Crystal record: Rh2CuSi2 (P4/mbm)

This crystal was derived from Rh2PdSi2 (P4/mbm) by replacing Pd by Cu.

Method
The DFT code relaxed the cell in r2SCAN, with the DFT code's soft PAW datasets, plane waves to 500 eV, Gaussian smearing of 0.1 eV. A copy was also relaxed with the hybrid HSE06 and PBEsol.

Computing times, on virtual CPUs of a shared AMD EPYC server
Method | k-points | One run
r2SCAN | 5×5×11 | 49 s on 1 CPU
PBEsol | 5×5×11 | 20 s on 1 CPU
r2SCAN+rVV10 | 5×5×11 | 34 s on 1 CPU
HSE06 | 5×5×10 | 56 s on 6 CPUs
HISS | 5×5×10 | 63 s on 6 CPUs
One run is the wall time to compute the 10-atom cell from scratch, at fixed geometry with those k-points, plus any analysis of its bands, orbitals and charges, which differs between methods.

The resistivity is only the part that phonons cause in a perfect, ordered crystal, by the Boltzmann equation with harmonic phonons and no thermal expansion. In tests, half of 74 compounds measured 1.1 to 2 times r2SCAN's value, or 1.2 to 2.1 times PBEsol's, in part from their defects. A quarter measured more, carbides often several times as much, and a few about a third less than was computed. The mean over directions is the inverse of the mean conductivity, and is near a polycrystal's value. HSE06 tends to make a metal's bands too wide and its moments too large, so a GGA is often nearer to measurement.

Properties
Property | r2SCAN | HSE06 | PBEsol
Formation energy (eV/atom) | −0.566 | −0.754 | −0.606
Volume per atom (Å³) | 13.07 | 13.00 | 12.96
Resistivity from phonons at 300 K (mean over directions), in μΩ cm | n/a | n/a | 24.6
Bulk modulus (GPa) | n/a | n/a | 218

It has no band gap in r2SCAN. It has none in HSE06 or HISS either.

Stability
At 0 K, PBEsol finds no imaginary vibration in a supercell of 200 atoms, though the machine-learned potential SevenNet-0 finds it unstable against strain.

Structure
The crystal is tetragonal (P4/mbm). Its primitive cell in extended XYZ format, in Å:
10
Lattice="6.8766 0 0 0 6.8766 0 0 0 2.763" pbc="T T T"
Si 2.423 5.861 1.382
Si 4.454 1.015 1.382
Si 1.015 2.423 1.382
Si 5.861 4.454 1.382
Rh 1.02 4.459 0
Rh 5.856 2.418 0
Rh 2.418 1.02 0
Rh 4.459 5.856 0
Cu 0 0 1.382
Cu 3.438 3.438 1.382